Tetragonal InGaS3 from first principles

InGaS3 was built from InAlO3 (I4/mcm; itself made from LaAlO3 by substitution) by replacing Al by Ga, then replacing O by S.

How was it computed?
PBEsol: plane-wave DFT (VASP), gave the structure
MACE-MPA-0: machine-learned potential, relaxed for itself
r2SCAN: meta-GGA DFT (VASP), relaxed for itself

Computing times, on virtual CPUs of a shared server
Method | k-points | Work | Runs | Total CPU time
PBEsol (VASP) | 7×7×7 or 9×9×9 | 3 cells of 10 atoms, relaxed | 24 | 1.8 h
r2SCAN (VASP) | 7×7×7 or 9×9×9 | 3 cells of 10 atoms, relaxed | 13 | 4.6 h
MACE-MPA-0 | n/a | 3 cells of 10 atoms, relaxed, some with phonons | 45 | 0.3 min
This crystal was computed as one of a series. A total includes any relaxation, mostly from another method's geometry, and further runs for band edges, spin states, other properties or references, whose cells and meshes can differ.

A machine-learned potential finds that this structure, once disturbed, distorts and gains at least 383 meV per atom. The formation energy's elemental references include the S8 molecule.

What does the calculation predict?
Method | Formation energy (eV/atom) | Volume per atom (Å³)
PBEsol | −0.186 | 19.74
MACE-MPA-0 | −0.143 | 20.53
r2SCAN | n/a | 20.44

It has no band gap in PBEsol, and the states at the Fermi level are mainly S p.

What has been measured?
A sample of this composition has been made, with a cell that fits P65 (Toksumakov et al., 2022).

What is known of its stability?
At 0 K, MACE-MPA-0 finds it unstable, with imaginary vibration at the zone centre (down to 196i cm⁻¹).

Where are the atoms?
{"space_group": "I4/mcm (No. 140)", "abc_angstrom": [6.581, 6.581, 9.114], "angles": [90, 90, 90], "sites": [["S", "8h", 0.1669, 0.3331, 0], ["S", "4a", 0, 0, 0.25], ["Ga", "4c", 0, 0, 0], ["In", "4b", 0, 0.5, 0.25]]}